Computed properties of Cu2NCl (P-4m2)

The starting structure is that of CuO (C2/c), with O replaced by equal parts of N and Cl in one ordered arrangement.

GPAW relaxed the cell in PBE, with GPAW's PBE PAW data sets, plane waves to 850 eV, Gaussian smearing of 0.1 eV. A copy was also relaxed with the machine-learned potential SevenNet-l3i5.

Computing times, on virtual CPUs of a shared server
Method | k-points | One run
PBE (GPAW) | 11×11×6 | 2 min on 2 CPUs
r2SCAN+rVV10 (VASP) | 11×11×6 | not given
SevenNet-l3i5 | n/a | under 1 s on 1 CPU
One run is the wall time to compute the 4-atom cell from scratch, at fixed geometry with those k-points, plus any analysis of its bands, orbitals and charges, which differs between methods.

A machine-learned potential finds that this structure, once disturbed, distorts and gains at least 64 meV per atom. The density of states is a broadened average over interpolated bands, and can be 20% or more from the value at the Fermi level itself. The Fermi velocity is from interpolated bands, which at times puts it 10 to 20% too low.

Formation energy (eV/atom): PBE gives 0.335, SevenNet-l3i5 gives 0.286
Volume per atom (Å³): PBE gives 15.10, SevenNet-l3i5 gives 15.45
Density of states at E_F (states/eV per atom): PBE gives 0.46
Mean Fermi velocity (10⁵ m/s): PBE gives 3.5

It has no band gap in PBE.

At 0 K, SevenNet-l3i5 finds almost no stiffness against one strain. In PBE it is unstable against its elements.

The crystal is tetragonal (P-4m2). Its primitive cell in extended XYZ format, in Å:
4
Lattice="2.2273 -2.2277 0.0451 2.2273 2.2277 0.0451 -0.1231 0 6.0825" pbc="T T T"
N 2.166 0 3.086
Cl 2.227 0 0.045
Cu 1.075 -1.114 1.948
Cu 1.03 1.114 4.18